Relaxed structures: Pd5SnSe2

Biaxial strain was applied to Pd5SnSe2 in the (001) plane. Positive strain is tensile. Indices refer to the conventional cell of the ordered crystal (I4/mmm). The atoms and the rest of the lattice relaxed, so that the only stress is the imposed one.

Pd5SnSe2 (I4/mmm), relaxed in r2SCAN+D3(BJ)-ATM:
{"group": "I4/mmm", "cell": {"a": 3.987, "c": 18.254}, "sites": [["Pd", "2a", 0, 0, 0], ["Pd", "8g", 0, 0.5, 0.1087], ["Se", "4e", 0, 0, 0.1914], ["Sn", "2b", 0, 0, 0.5]]}

Pd5SnSe2 (I4/mmm), relaxed in HSE06+D3(BJ):
{"group": "I4/mmm", "cell": {"a": 3.935, "c": 17.173}, "sites": [["Pd", "2a", 0, 0, 0], ["Pd", "8g", 0, 0.5, 0.1148], ["Se", "4e", 0, 0, 0.2015], ["Sn", "2b", 0, 0, 0.5]]}

Pd5SnSe2 (I4/mmm), -3% biaxial strain in the (001) plane, relaxed in r2SCAN+D3(BJ):
{"group": "I4/mmm", "cell": {"a": 3.86, "c": 18.61}, "sites": [["Pd", "2a", 0, 0, 0], ["Pd", "8g", 0, 0.5, 0.1106], ["Se", "4e", 0, 0, 0.1951], ["Sn", "2b", 0, 0, 0.5]]}

Pd5SnSe2 (I4/mmm), -3% biaxial strain in the (001) plane, relaxed in rVV10:
{"group": "I4/mmm", "cell": {"a": 3.938, "c": 19.053}, "sites": [["Pd", "2a", 0, 0, 0], ["Pd", "8g", 0, 0.5, 0.111], ["Se", "4e", 0, 0, 0.1957], ["Sn", "2b", 0, 0, 0.5]]}

Pd5SnSe2 (I4/mmm), -3% biaxial strain in the (001) plane, relaxed in r2SCAN+D3(BJ)-ATM:
{"group": "I4/mmm", "cell": {"a": 3.867, "c": 18.793}, "sites": [["Pd", "2a", 0, 0, 0], ["Pd", "8g", 0, 0.5, 0.1097], ["Se", "4e", 0, 0, 0.1933], ["Sn", "2b", 0, 0, 0.5]]}

Pd5SnSe2 (I4/mmm), -3% biaxial strain in the (001) plane, relaxed in HSE06+D3(BJ):
{"group": "I4/mmm", "cell": {"a": 3.818, "c": 17.993}, "sites": [["Pd", "2a", 0, 0, 0], ["Pd", "8g", 0, 0.5, 0.1137], ["Se", "4e", 0, 0, 0.1998], ["Sn", "2b", 0, 0, 0.5]]}

Pd5SnSe2 (I4/mmm), -1.5% biaxial strain in the (001) plane, relaxed in r2SCAN+D3(BJ):
{"group": "I4/mmm", "cell": {"a": 3.92, "c": 18.349}, "sites": [["Pd", "2a", 0, 0, 0], ["Pd", "8g", 0, 0.5, 0.1102], ["Se", "4e", 0, 0, 0.1942], ["Sn", "2b", 0, 0, 0.5]]}

Pd5SnSe2 (I4/mmm), -1.5% biaxial strain in the (001) plane, relaxed in rVV10:
{"group": "I4/mmm", "cell": {"a": 3.999, "c": 18.768}, "sites": [["Pd", "2a", 0, 0, 0], ["Pd", "8g", 0, 0.5, 0.1107], ["Se", "4e", 0, 0, 0.1951], ["Sn", "2b", 0, 0, 0.5]]}

Pd5SnSe2 (I4/mmm), -1.5% biaxial strain in the (001) plane, relaxed in r2SCAN+D3(BJ)-ATM:
{"group": "I4/mmm", "cell": {"a": 3.927, "c": 18.554}, "sites": [["Pd", "2a", 0, 0, 0], ["Pd", "8g", 0, 0.5, 0.1091], ["Se", "4e", 0, 0, 0.1922], ["Sn", "2b", 0, 0, 0.5]]}

Pd5SnSe2 (I4/mmm), -1.5% biaxial strain in the (001) plane, relaxed in HSE06+D3(BJ):
{"group": "I4/mmm", "cell": {"a": 3.877, "c": 17.545}, "sites": [["Pd", "2a", 0, 0, 0], ["Pd", "8g", 0, 0.5, 0.1144], ["Se", "4e", 0, 0, 0.2011], ["Sn", "2b", 0, 0, 0.5]]}

Pd5SnSe2 (I4/mmm), +1.5% biaxial strain in the (001) plane, relaxed in r2SCAN+D3(BJ):
{"group": "I4/mmm", "cell": {"a": 4.039, "c": 17.662}, "sites": [["Pd", "2a", 0, 0, 0], ["Pd", "8g", 0, 0.5, 0.1099], ["Se", "4e", 0, 0, 0.193], ["Sn", "2b", 0, 0, 0.5]]}

Pd5SnSe2 (I4/mmm), +1.5% biaxial strain in the (001) plane, relaxed in rVV10:
{"group": "I4/mmm", "cell": {"a": 4.121, "c": 18.065}, "sites": [["Pd", "2a", 0, 0, 0], ["Pd", "8g", 0, 0.5, 0.1105], ["Se", "4e", 0, 0, 0.194], ["Sn", "2b", 0, 0, 0.5]]}

Pd5SnSe2 (I4/mmm), +1.5% biaxial strain in the (001) plane, relaxed in r2SCAN+D3(BJ)-ATM:
{"group": "I4/mmm", "cell": {"a": 4.046, "c": 17.899}, "sites": [["Pd", "2a", 0, 0, 0], ["Pd", "8g", 0, 0.5, 0.1085], ["Se", "4e", 0, 0, 0.1904], ["Sn", "2b", 0, 0, 0.5]]}

Pd5SnSe2 (I4/mmm), +1.5% biaxial strain in the (001) plane, relaxed in HSE06+D3(BJ):
{"group": "I4/mmm", "cell": {"a": 3.995, "c": 16.794}, "sites": [["Pd", "2a", 0, 0, 0], ["Pd", "8g", 0, 0.5, 0.1151], ["Se", "4e", 0, 0, 0.2016], ["Sn", "2b", 0, 0, 0.5]]}

Pd5SnSe2 (I4/mmm), +3% biaxial strain in the (001) plane, relaxed in r2SCAN+D3(BJ):
{"group": "I4/mmm", "cell": {"a": 4.099, "c": 17.351}, "sites": [["Pd", "2a", 0, 0, 0], ["Pd", "8g", 0, 0.5, 0.1096], ["Se", "4e", 0, 0, 0.1916], ["Sn", "2b", 0, 0, 0.5]]}

Pd5SnSe2 (I4/mmm), +3% biaxial strain in the (001) plane, relaxed in rVV10:
{"group": "I4/mmm", "cell": {"a": 4.182, "c": 17.744}, "sites": [["Pd", "2a", 0, 0, 0], ["Pd", "8g", 0, 0.5, 0.1102], ["Se", "4e", 0, 0, 0.1927], ["Sn", "2b", 0, 0, 0.5]]}

Pd5SnSe2 (I4/mmm), +3% biaxial strain in the (001) plane, relaxed in r2SCAN+D3(BJ)-ATM:
{"group": "I4/mmm", "cell": {"a": 4.106, "c": 17.597}, "sites": [["Pd", "2a", 0, 0, 0], ["Pd", "8g", 0, 0.5, 0.1081], ["Se", "4e", 0, 0, 0.189], ["Sn", "2b", 0, 0, 0.5]]}

Pd5SnSe2 (I4/mmm), +3% biaxial strain in the (001) plane, relaxed in HSE06+D3(BJ):
{"group": "I4/mmm", "cell": {"a": 4.054, "c": 16.394}, "sites": [["Pd", "2a", 0, 0, 0], ["Pd", "8g", 0, 0.5, 0.1153], ["Se", "4e", 0, 0, 0.2014], ["Sn", "2b", 0, 0, 0.5]]}

Pd5SnSe2 (I4/mmm), +3% biaxial strain in the (001) plane, other dimensions held, relaxed in r2SCAN+D3(BJ):
{"group": "I4/mmm", "cell": {"a": 4.099, "c": 18.004}, "sites": [["Pd", "2a", 0, 0, 0], ["Pd", "8g", 0, 0.5, 0.1063], ["Se", "4e", 0, 0, 0.1859], ["Sn", "2b", 0, 0, 0.5]]}

Pd5SnSe2 (I4/mmm), +3% biaxial strain in the (001) plane, other dimensions held, relaxed in rVV10:
{"group": "I4/mmm", "cell": {"a": 4.182, "c": 18.424}, "sites": [["Pd", "2a", 0, 0, 0], ["Pd", "8g", 0, 0.5, 0.107], ["Se", "4e", 0, 0, 0.1869], ["Sn", "2b", 0, 0, 0.5]]}

Pd5SnSe2 (I4/mmm), +3% biaxial strain in the (001) plane, other dimensions held, relaxed in r2SCAN+D3(BJ)-ATM:
{"group": "I4/mmm", "cell": {"a": 4.106, "c": 18.254}, "sites": [["Pd", "2a", 0, 0, 0], ["Pd", "8g", 0, 0.5, 0.1048], ["Se", "4e", 0, 0, 0.1831], ["Sn", "2b", 0, 0, 0.5]]}

Pd5SnSe2 (I4/mmm), +3% biaxial strain in the (001) plane, other dimensions held, relaxed in HSE06+D3(BJ):
{"group": "I4/mmm", "cell": {"a": 4.054, "c": 17.172}, "sites": [["Pd", "2a", 0, 0, 0], ["Pd", "8g", 0, 0.5, 0.1112], ["Se", "4e", 0, 0, 0.1938], ["Sn", "2b", 0, 0, 0.5]]}
